Crystal record: Ti3ReNi2 (P4/mmm)

This crystal was built from Ti3MoNi2 (P4/mmm) by replacing Mo by Re.

r2SCAN: meta-GGA DFT (our DFT code), gave the structure
HSE06: hybrid DFT (our DFT code), relaxed for itself
PBEsol: plane-wave DFT (our DFT code), relaxed for itself
MACE-MPA-0: machine-learned potential, relaxed for itself

Computing times, on virtual CPUs of a shared AMD EPYC server
Method | k-points | One run
r2SCAN (our DFT code) | 12×12×4 | 40 s on 1 CPU
r2SCAN (VASP) | 12×12×4 | not given
PBEsol (our DFT code) | 12×12×4 | 29 s on 1 CPU
r2SCAN+rVV10 (our DFT code) | 12×12×4 | 28 s on 1 CPU
MS-B86bl (VASP) | 12×12×4 | not given
HSE06 (our DFT code) | 10×10×3 | 33 s on 4 CPUs
MACE-MPA-0 | n/a | under 1 s on 1 CPU
One run is the wall time to compute the 6-atom cell from scratch, at fixed geometry with those k-points, plus any analysis of its bands, orbitals and charges, which differs between methods.

The properties listed below are for a state with no moment on Ni. HSE06 tends to make a metal's bands too wide and its moments too large, so a GGA is often nearer to measurement. The density of states is a broadened average over interpolated bands, and can be 20% or more from the value at the Fermi level itself.

Formation energy (eV/atom): r2SCAN gives −0.418, HSE06 gives −0.408, PBEsol gives −0.414, MACE-MPA-0 gives −0.408
Volume per atom (Å³): r2SCAN gives 13.97, HSE06 gives 13.90, PBEsol gives 13.70, MACE-MPA-0 gives 14.17
Bulk modulus (GPa): HSE06 gives 195, PBEsol gives 191, MACE-MPA-0 gives 152
Density of states at E_F (states/eV per atom): r2SCAN gives 1.02, HSE06 gives 0.70, PBEsol gives 1.05
Shear modulus (GPa): HSE06 gives 69, PBEsol gives 63, MACE-MPA-0 gives 52
Debye temperature from elasticity (K): HSE06 gives 388, PBEsol gives 370, MACE-MPA-0 gives 337

It has no band gap in r2SCAN, and the states at the Fermi level are mainly Ti d and Ni d. It has none in HSE06 either.

At 0 K, r2SCAN finds no imaginary vibration at the zone centre, though MACE-MPA-0 finds it unstable, with imaginary vibration in a supercell of 24 atoms (down to 76i cm⁻¹).

The crystal is tetragonal (P4/mmm). Its primitive cell in POSCAR format:
Ti3ReNi2
1.0
3.0914 0 0
0 0 -3.0914
0 8.7689 0
Ti Ni Re
3 2 1
Direct
0 0 0
0 0 0.3311
0 0 0.6689
0.5 0.5 0.1571
0.5 0.5 0.8429
0.5 0.5 0.5